Relaxed structures: SnTe

In SnTe, a fraction x of the Sn atoms was replaced by Ge. Every composition used one cell of 16 atoms with 8 of these sites, and the atoms and the lattice relaxed.

SnTe (Pnma), relaxed in rev-vdW-DF2 (VASP):
{"group": "Pnma", "cell": {"a": 12.306, "b": 4.498, "c": 4.638}, "sites": [["Sn", "4c", 0.121, 0.25, 0.0818], ["Te", "4c", 0.1384, 0.75, 0.5224]]}

GeTe (Pnma), relaxed in rev-vdW-DF2 (VASP):
{"group": "Pnma", "cell": {"a": 11.948, "b": 4.232, "c": 4.232}, "sites": [["Ge", "4c", 0.125, 0.75, 0.7515], ["Te", "4c", 0.125, 0.25, 0.2499]]}
